Relaxed structures: Nb3SnS8

One point defect at a time was put into Nb3SnS8: S vacancy (site 3 of 4); Nb vacancy (site 2 of 2); Sn-on-Nb antisite (site 2 of 2). The perfect cell has 24 atoms. Its lattice was held, and the atoms relaxed.

A neutral S vacancy (site 3 of 4) in Nb3SnS8 (Imm2), 24-atom cell, relaxed in PBE+D3(BJ):
23
Lattice="0 -6.7775 0 5.8758 -3.3887 0 2.9379 1.6944 11.8832" pbc="T T T"
Sn 3.94 -6.785 0.101
Sn 3.946 -3.39 0.158
S 1.825 -6.78 1.524
S 1.813 -3.405 1.543
S 5.114 -5.103 1.65
S 5.139 -8.463 1.651
S 3.892 -6.779 4.309
S 6.859 -5.075 4.322
S 3.892 -3.375 4.308
S 6.84 -8.464 4.881
Nb 4.886 -5.077 5.875
Nb 2.042 -3.208 5.913
Nb 4.68 -1.687 5.902
Nb 2.043 -0.165 5.913
S 3.92 -6.743 7.474
S 6.812 -5.075 7.488
S 3.92 -3.41 7.474
S 4.787 -5.096 10.233
S 4.815 -1.698 10.244
S 7.872 -6.8 10.31
S 7.878 -3.376 10.317
Nb 3.947 -3.393 11.752
Nb 3.948 -0.011 11.772

A neutral Nb vacancy (site 2 of 2) in Nb3SnS8 (Imm2), 24-atom cell, relaxed in PBE+D3(BJ):
23
Lattice="0 -6.7775 0 5.8758 -3.3887 0 2.9379 1.6944 11.8832" pbc="T T T"
Sn 4.012 -6.971 0
Sn 3.668 -3.65 0
Nb 0.995 -1.411 0
S 1.194 -5.864 1.159
S 5.153 -8.769 1.647
S 5.01 -5.251 1.608
S 2.099 -2.599 1.709
S 6.941 -8.659 4.421
S 3.949 -6.967 4.365
S 6.896 -5.275 4.416
S 3.963 -3.59 4.423
Nb 4.958 -5.306 5.938
Nb 4.937 -1.854 5.92
Nb 2.02 -0.223 5.946
Nb 1.999 -3.548 5.963
S 6.887 -5.273 7.518
S 4.003 -3.576 7.462
S 6.901 -1.896 7.46
S 3.958 -0.192 7.467
S 8.091 -7.075 10.237
S 5.037 -0.904 10.175
S 7.948 -3.556 10.275
S 4.132 -4.169 10.725
